Relaxed structures: In3Bi3Se8

In In3Bi3Se8, one Bi atom in 6 was replaced by Si or Te. All runs used one cell of 28 atoms, in which the atoms and the lattice relaxed.

Si substituting for Bi in In3Bi3Se8 (R-3m), 1 in 6, relaxed in r2SCAN:
{"group": "C2/m", "cell": {"a": 14.344, "b": 8.503, "c": 14.475, "beta": 110.42}, "sites": [["Bi", "2d", 0, 0.5, 0.5], ["Bi", "4e", 0.25, 0.25, 0], ["Bi", "4f", 0.25, 0.25, 0.5], ["In", "4i", 0.0657, 0.5, 0.1765], ["In", "4i", 0.0696, 0, 0.6884], ["In", "4i", 0.2406, 0, 0.244], ["Se", "4i", 0.1166, 0, 0.8836], ["Se", "4i", 0.1254, 0.5, 0.3761], ["Se", "4i", 0.1295, 0, 0.3713], ["Se", "4i", 0.1328, 0.5, 0.8698], ["Se", "8j", 0.1189, 0.2269, 0.1187], ["Se", "8j", 0.1337, 0.2662, 0.6321], ["Si", "2a", 0, 0, 0]]}

Si substituting for Bi in In3Bi3Se8 (R-3m), 1 in 6, relaxed in PBEsol:
{"group": "C2/m", "cell": {"a": 13.993, "b": 8.494, "c": 14.515, "beta": 110.83}, "sites": [["Bi", "2d", 0, 0.5, 0.5], ["Bi", "4e", 0.25, 0.25, 0], ["Bi", "4f", 0.25, 0.25, 0.5], ["In", "4i", 0.0742, 0, 0.6928], ["In", "4i", 0.0752, 0.5, 0.18], ["In", "4i", 0.2413, 0, 0.2421], ["Se", "4i", 0.1125, 0, 0.8868], ["Se", "4i", 0.1253, 0.5, 0.377], ["Se", "4i", 0.13, 0, 0.3698], ["Se", "4i", 0.131, 0.5, 0.8702], ["Se", "8j", 0.1139, 0.2196, 0.114], ["Se", "8j", 0.1344, 0.2671, 0.6335], ["Si", "2a", 0, 0, 0]]}

Te substituting for Bi in In3Bi3Se8 (R-3m), 1 in 6, relaxed in r2SCAN:
{"group": "C2/m", "cell": {"a": 14.797, "b": 8.453, "c": 14.738, "beta": 112.58}, "sites": [["Bi", "2d", 0, 0.5, 0.5], ["Bi", "4e", 0.25, 0.25, 0], ["Bi", "4f", 0.25, 0.25, 0.5], ["In", "4i", 0.0576, 0.5, 0.1771], ["In", "4i", 0.0672, 0, 0.6751], ["In", "4i", 0.2404, 0, 0.2456], ["Se", "4i", 0.1202, 0.5, 0.3776], ["Se", "4i", 0.128, 0, 0.3672], ["Se", "4i", 0.1359, 0.5, 0.8638], ["Se", "4i", 0.147, 0, 0.8652], ["Se", "8j", 0.1236, 0.2345, 0.1174], ["Se", "8j", 0.1374, 0.2651, 0.6268], ["Te", "2a", 0, 0, 0]]}

Te substituting for Bi in In3Bi3Se8 (R-3m), 1 in 6, relaxed in PBEsol:
{"group": "C2/m", "cell": {"a": 14.448, "b": 8.443, "c": 14.82, "beta": 112.75}, "sites": [["Bi", "2d", 0, 0.5, 0.5], ["Bi", "4e", 0.25, 0.25, 0], ["Bi", "4f", 0.25, 0.25, 0.5], ["In", "4i", 0.0605, 0.5, 0.1817], ["In", "4i", 0.0737, 0, 0.6832], ["In", "4i", 0.2398, 0, 0.2474], ["Se", "4i", 0.1199, 0.5, 0.3789], ["Se", "4i", 0.1229, 0, 0.8738], ["Se", "4i", 0.1278, 0, 0.3676], ["Se", "4i", 0.1379, 0.5, 0.8637], ["Se", "8j", 0.125, 0.2359, 0.1189], ["Se", "8j", 0.138, 0.2657, 0.6279], ["Te", "2a", 0, 0, 0]]}
